Relaxed structures: SnHgS2

A uniaxial stress strained SnHgS2 along [11-20]. Positive strain is tensile. Indices refer to the conventional cell of the ordered crystal (P3m1). The atoms and the rest of the lattice relaxed, so that the only stress is the imposed one.

SnHgS2 (P3m1), relaxed in HSE06:
{"group": "P3m1", "cell": {"a": 3.656, "c": 10.538}, "sites": [["Hg", "1a", 0, 0, 0.0008], ["S", "1a", 0, 0, 0.6013], ["S", "1c", "2/3", "1/3", 0.3255], ["Sn", "1b", "1/3", "2/3", 0.4635]]}

SnHgS2 (P3m1), relaxed in r2SCAN+SOC (doubtful: it relaxed to a cell whose proportions differ from the given one's by over 8%):
{"group": "P3m1", "cell": {"a": 3.652, "c": 9.675}, "sites": [["Hg", "1a", 0, 0, 0.0017], ["S", "1a", 0, 0, 0.6154], ["S", "1c", "2/3", "1/3", 0.3107], ["Sn", "1b", "1/3", "2/3", 0.4632]]}

SnHgS2 (P3m1), +0.5% uniaxial strain along [11-20], relaxed in HSE06 (doubtful: two programs disagree under PBEsol):
{"group": "Cm", "cell": {"a": 6.325, "b": 3.675, "c": 10.528, "beta": 90.03}, "sites": [["Hg", "2a", 0.0001, 0, 0.9992], ["S", "2a", 0.1668, 0.5, 0.6744], ["S", "2a", 0.4998, 0.5, 0.3987], ["Sn", "2a", 0.3333, 0, 0.5365]]}

SnHgS2 (P3m1), +0.5% uniaxial strain along [11-20], relaxed in PBEsol (doubtful: it relaxed to a cell whose proportions differ from the given one's by over 8%):
{"group": "Cm", "cell": {"a": 6.271, "b": 3.644, "c": 9.26, "beta": 90.1}, "sites": [["Hg", "2a", 0.0001, 0, 0.0087], ["S", "2a", 0.0001, 0, 0.6216], ["S", "2a", 0.1665, 0.5, 0.2997], ["Sn", "2a", 0.3333, 0, 0.4611]]}

SnHgS2 (P3m1), +0.5% uniaxial strain along [11-20], relaxed in r2SCAN (doubtful: it relaxed to a cell whose proportions differ from the given one's by over 8%):
{"group": "Cm", "cell": {"a": 6.323, "b": 3.674, "c": 9.694, "beta": 90.1}, "sites": [["Hg", "2a", 0.0012, 0, 0.9978], ["S", "2a", 0.1667, 0.5, 0.6888], ["S", "2a", 0.4991, 0.5, 0.3853], ["Sn", "2a", 0.3329, 0, 0.5369]]}

SnHgS2 (P3m1), +0.5% uniaxial strain along [11-20], relaxed in r2SCAN+SOC (doubtful: it relaxed to a cell whose proportions differ from the given one's by over 8%):
{"group": "Cm", "cell": {"a": 6.317, "b": 3.67, "c": 9.665, "beta": 90.17}, "sites": [["Hg", "2a", 0.0017, 0, 0.9981], ["S", "2a", 0.1669, 0.5, 0.6893], ["S", "2a", 0.4986, 0.5, 0.3847], ["Sn", "2a", 0.3328, 0, 0.5368]]}

SnHgS2 (P3m1), +1% uniaxial strain along [11-20], relaxed in HSE06 (doubtful: two programs disagree under PBEsol):
{"group": "Cm", "cell": {"a": 6.317, "b": 3.693, "c": 10.517, "beta": 90.81}, "sites": [["Hg", "2a", 0.4929, 0.5, 0.0007], ["S", "2a", 0.0056, 0, 0.6012], ["S", "2a", 0.1658, 0.5, 0.3257], ["Sn", "2a", 0.3357, 0, 0.4635]]}

SnHgS2 (P3m1), +1.5% uniaxial strain along [11-20], relaxed in HSE06:
{"group": "Cm", "cell": {"a": 6.309, "b": 3.711, "c": 10.433, "beta": 93.81}, "sites": [["Hg", "2a", 0.0372, 0, 0.9993], ["S", "2a", 0.1695, 0.5, 0.6755], ["S", "2a", 0.4724, 0.5, 0.3976], ["Sn", "2a", 0.321, 0, 0.5365]]}

SnHgS2 (P3m1), +1.5% uniaxial strain along [11-20], relaxed in r2SCAN:
{"group": "Cm", "cell": {"a": 6.305, "b": 3.71, "c": 9.695, "beta": 91.07}, "sites": [["Hg", "2a", 0.4933, 0.5, 0.0018], ["S", "2a", 0.0063, 0, 0.6144], ["S", "2a", 0.1649, 0.5, 0.3117], ["Sn", "2a", 0.3355, 0, 0.4632]]}

SnHgS2 (P3m1), +1.5% uniaxial strain along [11-20], other dimensions held, relaxed in HSE06:
{"group": "Cm", "cell": {"a": 6.333, "b": 3.711, "c": 10.546, "beta": 90.0}, "sites": [["Hg", "2a", 0.0045, 0, 0.0037], ["S", "2a", 0.1652, 0.5, 0.3255], ["S", "2a", 0.4985, 0.5, 0.5993], ["Sn", "2a", 0.3318, 0, 0.4625]]}

SnHgS2 (P3m1), +1.5% uniaxial strain along [11-20], other dimensions held, relaxed in PBEsol (doubtful: it relaxed to a cell whose proportions differ from the given one's by over 8%):
{"group": "Cm", "cell": {"a": 6.281, "b": 3.681, "c": 9.268, "beta": 90.0}, "sites": [["Hg", "2a", 0.0013, 0, 0.0099], ["S", "2a", 0.1667, 0.5, 0.3003], ["S", "2a", 0.4991, 0.5, 0.6202], ["Sn", "2a", 0.3329, 0, 0.4607]]}

SnHgS2 (P3m1), +1.5% uniaxial strain along [11-20], other dimensions held, relaxed in r2SCAN (doubtful: it relaxed to a cell whose proportions differ from the given one's by over 8%):
{"group": "Cm", "cell": {"a": 6.332, "b": 3.71, "c": 9.7, "beta": 90.0}, "sites": [["Hg", "2a", 0.0019, 0, 0.0031], ["S", "2a", 0.1662, 0.5, 0.3117], ["S", "2a", 0.4992, 0.5, 0.6135], ["Sn", "2a", 0.3327, 0, 0.4628]]}

SnHgS2 (P3m1), +1.5% uniaxial strain along [11-20], other dimensions held, relaxed in r2SCAN+SOC (doubtful: it relaxed to a cell whose proportions differ from the given one's by over 8%):
{"group": "Cm", "cell": {"a": 6.326, "b": 3.707, "c": 9.675, "beta": 90.0}, "sites": [["Hg", "2a", 0.0029, 0, 0.0029], ["S", "2a", 0.1659, 0.5, 0.3112], ["S", "2a", 0.4989, 0.5, 0.6141], ["Sn", "2a", 0.3324, 0, 0.4629]]}
